Relaxed structures: Co7Rh

In Co7Rh, a fraction x of the Rh atoms was replaced by Ag. Every composition used one cell of 16 atoms with 2 of these sites, and the atoms and the lattice relaxed.

Co14AgRh (Cm), spin-polarized, relaxed in r2SCAN:
{"group": "Cm", "cell": {"a": 5.058, "b": 16.343, "c": 5.058, "beta": 119.62}, "sites": [["Ag", "2a", 0.1663, 0.5, 0.8328], ["Co", "2a", 0.1658, 0, 0.8299], ["Co", "2a", 0.1687, 0.5, 0.3326], ["Co", "4b", 0.1636, 0.25, 0.3351], ["Co", "4b", 0.1653, 0.2476, 0.8366], ["Co", "4b", 0.3324, 0.3693, 0.1691], ["Co", "4b", 0.3328, 0.131, 0.6671], ["Co", "4b", 0.3352, 0.1278, 0.1655], ["Co", "4b", 0.3379, 0.3714, 0.662], ["Rh", "2a", 0.1649, 0, 0.3338]]}

Co7Ag (Cm), spin-polarized, relaxed in PBEsol:
{"group": "Cm", "cell": {"a": 5.044, "b": 16.254, "c": 2.526, "beta": 120.04}, "sites": [["Ag", "2a", 0.3316, 0.5, 0.3316], ["Co", "2a", 0.3334, 0, 0.3333], ["Co", "4b", 0.1636, 0.3673, 0.6637], ["Co", "4b", 0.173, 0.1291, 0.6731], ["Co", "4b", 0.3309, 0.2494, 0.3308]]}

Co7Ag (Cm), spin-polarized, relaxed in r2SCAN:
{"group": "Cm", "cell": {"a": 5.082, "b": 16.519, "c": 2.537, "beta": 119.94}, "sites": [["Ag", "2a", 0.1635, 0, 0.6636], ["Co", "2a", 0.1606, 0.5, 0.6607], ["Co", "4b", 0.1726, 0.2524, 0.6728], ["Co", "4b", 0.3275, 0.371, 0.3274], ["Co", "4b", 0.3378, 0.1324, 0.3376]]}
